Relaxed structures: Sn3Ge2Si

Biaxial strain was applied to Sn3Ge2Si in the (0001) plane. Positive strain is tensile. The atoms and the rest of the lattice relaxed, so that the only stress is the imposed one.

Sn3Ge2Si (P3m1), relaxed in r2SCAN (VASP):
{"group": "P3m1", "cell": {"a": 4.298, "c": 21.289}, "sites": [["Ge", "1a", 0, 0, 0.9736], ["Ge", "1b", "1/3", "2/3", 0.008], ["Ge", "1b", "1/3", "2/3", 0.483], ["Ge", "1c", "2/3", "1/3", 0.2859], ["Si", "1a", 0, 0, 0.451], ["Si", "1c", "2/3", "1/3", 0.1731], ["Sn", "1a", 0, 0, 0.3285], ["Sn", "1a", 0, 0, 0.8491], ["Sn", "1b", "1/3", "2/3", 0.1332], ["Sn", "1b", "1/3", "2/3", 0.6078], ["Sn", "1c", "2/3", "1/3", 0.6626], ["Sn", "1c", "2/3", "1/3", 0.7942]]}

Sn3Ge2Si (P3m1), relaxed in PBEsol (VASP):
{"group": "P3m1", "cell": {"a": 4.276, "c": 21.276}, "sites": [["Ge", "1a", 0, 0, 0.9742], ["Ge", "1b", "1/3", "2/3", 0.0081], ["Ge", "1b", "1/3", "2/3", 0.4823], ["Ge", "1c", "2/3", "1/3", 0.286], ["Si", "1a", 0, 0, 0.451], ["Si", "1c", "2/3", "1/3", 0.1731], ["Sn", "1a", 0, 0, 0.3287], ["Sn", "1a", 0, 0, 0.8499], ["Sn", "1b", "1/3", "2/3", 0.1332], ["Sn", "1b", "1/3", "2/3", 0.6069], ["Sn", "1c", "2/3", "1/3", 0.6628], ["Sn", "1c", "2/3", "1/3", 0.7938]]}

Sn3Ge2Si (P3m1), -1.5% biaxial strain in the (0001) plane, relaxed in r2SCAN (VASP):
{"group": "P3m1", "cell": {"a": 4.233, "c": 21.456}, "sites": [["Ge", "1a", 0, 0, 0.9738], ["Ge", "1b", "1/3", "2/3", 0.0086], ["Ge", "1b", "1/3", "2/3", 0.4828], ["Ge", "1c", "2/3", "1/3", 0.2854], ["Si", "1a", 0, 0, 0.4505], ["Si", "1c", "2/3", "1/3", 0.1736], ["Sn", "1a", 0, 0, 0.329], ["Sn", "1a", 0, 0, 0.8504], ["Sn", "1b", "1/3", "2/3", 0.1328], ["Sn", "1b", "1/3", "2/3", 0.6065], ["Sn", "1c", "2/3", "1/3", 0.6632], ["Sn", "1c", "2/3", "1/3", 0.7935]]}

Sn3Ge2Si (P3m1), -1.5% biaxial strain in the (0001) plane, relaxed in PBEsol (VASP):
{"group": "P3m1", "cell": {"a": 4.212, "c": 21.455}, "sites": [["Ge", "1a", 0, 0, 0.9742], ["Ge", "1b", "1/3", "2/3", 0.0088], ["Ge", "1b", "1/3", "2/3", 0.4822], ["Ge", "1c", "2/3", "1/3", 0.2853], ["Si", "1a", 0, 0, 0.4504], ["Si", "1c", "2/3", "1/3", 0.1736], ["Sn", "1a", 0, 0, 0.3292], ["Sn", "1a", 0, 0, 0.8511], ["Sn", "1b", "1/3", "2/3", 0.1327], ["Sn", "1b", "1/3", "2/3", 0.6057], ["Sn", "1c", "2/3", "1/3", 0.6634], ["Sn", "1c", "2/3", "1/3", 0.7933]]}

Sn3Ge2Si (P3m1), -0.75% biaxial strain in the (0001) plane, relaxed in r2SCAN (VASP):
{"group": "P3m1", "cell": {"a": 4.266, "c": 21.371}, "sites": [["Ge", "1a", 0, 0, 0.9737], ["Ge", "1b", "1/3", "2/3", 0.0083], ["Ge", "1b", "1/3", "2/3", 0.4829], ["Ge", "1c", "2/3", "1/3", 0.2856], ["Si", "1a", 0, 0, 0.4507], ["Si", "1c", "2/3", "1/3", 0.1733], ["Sn", "1a", 0, 0, 0.3287], ["Sn", "1a", 0, 0, 0.8498], ["Sn", "1b", "1/3", "2/3", 0.133], ["Sn", "1b", "1/3", "2/3", 0.6071], ["Sn", "1c", "2/3", "1/3", 0.6629], ["Sn", "1c", "2/3", "1/3", 0.7938]]}

Sn3Ge2Si (P3m1), -0.75% biaxial strain in the (0001) plane, relaxed in PBEsol (VASP):
{"group": "P3m1", "cell": {"a": 4.244, "c": 21.364}, "sites": [["Ge", "1a", 0, 0, 0.9742], ["Ge", "1b", "1/3", "2/3", 0.0085], ["Ge", "1b", "1/3", "2/3", 0.4823], ["Ge", "1c", "2/3", "1/3", 0.2856], ["Si", "1a", 0, 0, 0.4507], ["Si", "1c", "2/3", "1/3", 0.1734], ["Sn", "1a", 0, 0, 0.329], ["Sn", "1a", 0, 0, 0.8505], ["Sn", "1b", "1/3", "2/3", 0.133], ["Sn", "1b", "1/3", "2/3", 0.6063], ["Sn", "1c", "2/3", "1/3", 0.6631], ["Sn", "1c", "2/3", "1/3", 0.7936]]}

Sn3Ge2Si (P3m1), +0.75% biaxial strain in the (0001) plane, relaxed in r2SCAN (VASP):
{"group": "P3m1", "cell": {"a": 4.33, "c": 21.206}, "sites": [["Ge", "1a", 0, 0, 0.9735], ["Ge", "1b", "1/3", "2/3", 0.0076], ["Ge", "1b", "1/3", "2/3", 0.4831], ["Ge", "1c", "2/3", "1/3", 0.2862], ["Si", "1a", 0, 0, 0.4513], ["Si", "1c", "2/3", "1/3", 0.1729], ["Sn", "1a", 0, 0, 0.3283], ["Sn", "1a", 0, 0, 0.8485], ["Sn", "1b", "1/3", "2/3", 0.1334], ["Sn", "1b", "1/3", "2/3", 0.6083], ["Sn", "1c", "2/3", "1/3", 0.6623], ["Sn", "1c", "2/3", "1/3", 0.7945]]}

Sn3Ge2Si (P3m1), +0.75% biaxial strain in the (0001) plane, relaxed in PBEsol (VASP):
{"group": "P3m1", "cell": {"a": 4.308, "c": 21.184}, "sites": [["Ge", "1a", 0, 0, 0.9743], ["Ge", "1b", "1/3", "2/3", 0.0079], ["Ge", "1b", "1/3", "2/3", 0.4822], ["Ge", "1c", "2/3", "1/3", 0.2863], ["Si", "1a", 0, 0, 0.4513], ["Si", "1c", "2/3", "1/3", 0.1729], ["Sn", "1a", 0, 0, 0.3284], ["Sn", "1a", 0, 0, 0.8494], ["Sn", "1b", "1/3", "2/3", 0.1335], ["Sn", "1b", "1/3", "2/3", 0.6073], ["Sn", "1c", "2/3", "1/3", 0.6624], ["Sn", "1c", "2/3", "1/3", 0.7942]]}

Sn3Ge2Si (P3m1), +1.5% biaxial strain in the (0001) plane, relaxed in r2SCAN (VASP):
{"group": "P3m1", "cell": {"a": 4.362, "c": 21.127}, "sites": [["Ge", "1a", 0, 0, 0.9735], ["Ge", "1b", "1/3", "2/3", 0.0073], ["Ge", "1b", "1/3", "2/3", 0.4831], ["Ge", "1c", "2/3", "1/3", 0.2865], ["Si", "1a", 0, 0, 0.4516], ["Si", "1c", "2/3", "1/3", 0.1727], ["Sn", "1a", 0, 0, 0.3281], ["Sn", "1a", 0, 0, 0.848], ["Sn", "1b", "1/3", "2/3", 0.1337], ["Sn", "1b", "1/3", "2/3", 0.6089], ["Sn", "1c", "2/3", "1/3", 0.6619], ["Sn", "1c", "2/3", "1/3", 0.7948]]}

Sn3Ge2Si (P3m1), +1.5% biaxial strain in the (0001) plane, relaxed in PBEsol (VASP):
{"group": "P3m1", "cell": {"a": 4.34, "c": 21.093}, "sites": [["Ge", "1a", 0, 0, 0.9743], ["Ge", "1b", "1/3", "2/3", 0.0076], ["Ge", "1b", "1/3", "2/3", 0.482], ["Ge", "1c", "2/3", "1/3", 0.2866], ["Si", "1a", 0, 0, 0.4516], ["Si", "1c", "2/3", "1/3", 0.1727], ["Sn", "1a", 0, 0, 0.3281], ["Sn", "1a", 0, 0, 0.8489], ["Sn", "1b", "1/3", "2/3", 0.1338], ["Sn", "1b", "1/3", "2/3", 0.6078], ["Sn", "1c", "2/3", "1/3", 0.662], ["Sn", "1c", "2/3", "1/3", 0.7945]]}

Sn3Ge2Si (P3m1), +1.5% biaxial strain in the (0001) plane, other dimensions held, relaxed in r2SCAN (VASP):
{"group": "P3m1", "cell": {"a": 4.362, "c": 21.286}, "sites": [["Ge", "1a", 0, 0, 0.9734], ["Ge", "1b", "1/3", "2/3", 0.0076], ["Ge", "1b", "1/3", "2/3", 0.4833], ["Ge", "1c", "2/3", "1/3", 0.2863], ["Si", "1a", 0, 0, 0.4513], ["Si", "1c", "2/3", "1/3", 0.1729], ["Sn", "1a", 0, 0, 0.3282], ["Sn", "1a", 0, 0, 0.8482], ["Sn", "1b", "1/3", "2/3", 0.1336], ["Sn", "1b", "1/3", "2/3", 0.6087], ["Sn", "1c", "2/3", "1/3", 0.6621], ["Sn", "1c", "2/3", "1/3", 0.7946]]}

Sn3Ge2Si (P3m1), +1.5% biaxial strain in the (0001) plane, other dimensions held, relaxed in PBEsol (VASP):
{"group": "P3m1", "cell": {"a": 4.34, "c": 21.275}, "sites": [["Ge", "1a", 0, 0, 0.974], ["Ge", "1b", "1/3", "2/3", 0.0078], ["Ge", "1b", "1/3", "2/3", 0.4824], ["Ge", "1c", "2/3", "1/3", 0.2864], ["Si", "1a", 0, 0, 0.4512], ["Si", "1c", "2/3", "1/3", 0.1729], ["Sn", "1a", 0, 0, 0.3283], ["Sn", "1a", 0, 0, 0.849], ["Sn", "1b", "1/3", "2/3", 0.1337], ["Sn", "1b", "1/3", "2/3", 0.6077], ["Sn", "1c", "2/3", "1/3", 0.6623], ["Sn", "1c", "2/3", "1/3", 0.7943]]}
